Relaxed structures: FeNiGe

Films of FeNiGe were cut with (10-10) or (11-20) faces. Each has the bulk's composition, and bare surfaces. Indices refer to the conventional cell of the ordered crystal (P63/mmc). The in-plane lattice was held at the bulk's, and all atoms relaxed.

FeNiGe (P63/mmc), spin-polarized, not the ground state, relaxed in r2SCAN (VASP):
{"group": "P6_3/mmc", "cell": {"a": 4.069, "c": 5.073}, "sites": [["Fe", "2a", 0, 0, 0], ["Ge", "2d", "1/3", "2/3", 0.75], ["Ni", "2c", "1/3", "2/3", 0.25]]}

FeNiGe (P63/mmc), spin-polarized, not the ground state, relaxed in PBEsol (GPAW):
{"group": "P6_3/mmc", "cell": {"a": 4.023, "c": 5.012}, "sites": [["Fe", "2a", 0, 0, 0], ["Ge", "2d", "1/3", "2/3", 0.75], ["Ni", "2c", "1/3", "2/3", 0.25]]}

The (10-10) surface of FeNiGe (P63/mmc), 10.4 Å film, spin-polarized, not the ground state, relaxed in r2SCAN (VASP):
18
Lattice="4.0687 0 0 0 5.0724 0 0 0 22.2765" pbc="T T F"
Ge 0 3.804 6.427
Ni 0 1.268 6.578
Fe 2.034 0.001 7.525
Fe 2.034 2.535 7.525
Ge 0 1.268 8.839
Ni 0 3.804 8.83
Ge 2.034 3.804 9.95
Ni 2.034 1.268 9.984
Fe 0 0 11.138
Fe 0 2.536 11.138
Ge 2.034 1.268 12.327
Ni 2.034 3.804 12.293
Ni 0 1.268 13.447
Ge 0 3.804 13.437
Fe 2.034 2.537 14.752
Fe 2.034 5.072 14.752
Ni 0 3.804 15.699
Ge 0 1.268 15.85

The (10-10) surface of FeNiGe (P63/mmc), 10.4 Å film, spin-polarized, not the ground state, relaxed in PBEsol (GPAW):
18
Lattice="4.0229 0 0 0 5.0128 0 0 0 22.2765" pbc="T T F"
Ge 0 3.76 6.451
Ni 0 1.253 6.566
Fe 2.011 0 7.565
Fe 2.011 2.506 7.565
Ge 0 1.253 8.828
Ni 0 3.76 8.834
Ni 2.011 1.253 9.963
Ge 2.011 3.76 9.981
Fe 0 0 11.138
Fe 0 2.506 11.138
Ge 2.011 1.253 12.295
Ni 2.011 3.76 12.313
Ni 0 1.253 13.442
Ge 0 3.76 13.449
Fe 2.011 0 14.712
Fe 2.011 2.507 14.712
Ni 0 3.76 15.71
Ge 0 1.253 15.825

The (11-20) surface of FeNiGe (P63/mmc), 8.0 Å film, spin-polarized, not the ground state, relaxed in r2SCAN (VASP):
24
Lattice="5.0724 0 0 0 7.0472 0 0 0 19.0253" pbc="T T F"
Ge 1.268 1.365 6.304
Ge 3.804 5.682 6.304
Ni 3.804 1.022 6.448
Ni 1.268 6.025 6.448
Fe 0 3.524 6.626
Fe 2.536 3.524 6.626
Fe 0 0 8.43
Fe 2.536 0 8.43
Ge 3.804 2.364 8.413
Ge 1.268 4.683 8.413
Ni 1.268 2.292 8.604
Ni 3.804 4.755 8.604
Ni 3.804 1.232 10.421
Ni 1.268 5.815 10.421
Ge 1.268 1.16 10.612
Fe 0 3.524 10.595
Fe 2.536 3.524 10.595
Ge 3.804 5.887 10.612
Fe 0 0 12.399
Fe 2.536 0 12.399
Ni 1.268 2.501 12.577
Ni 3.804 4.546 12.577
Ge 3.804 2.159 12.721
Ge 1.268 4.889 12.721

The (11-20) surface of FeNiGe (P63/mmc), 8.0 Å film, spin-polarized, not the ground state, relaxed in PBEsol (GPAW):
24
Lattice="5.0128 0 0 0 6.9679 0 0 0 19.0253" pbc="T T F"
Ge 1.253 1.351 6.331
Ge 3.76 5.616 6.331
Ni 3.76 1.051 6.423
Ni 1.253 5.917 6.423
Fe 0 3.484 6.649
Fe 2.506 3.484 6.649
Fe 0 0 8.428
Fe 2.506 0 8.428
Ge 3.76 2.312 8.424
Ge 1.253 4.656 8.424
Ni 1.253 2.282 8.594
Ni 3.76 4.686 8.594
Ni 3.76 1.202 10.431
Ni 1.253 5.766 10.431
Ge 1.253 1.172 10.601
Fe 0 3.484 10.598
Fe 2.506 3.484 10.598
Ge 3.76 5.796 10.601
Fe 0 0 12.377
Fe 2.506 0 12.377
Ni 1.253 2.433 12.603
Ni 3.76 4.535 12.603
Ge 3.76 2.132 12.694
Ge 1.253 4.835 12.694
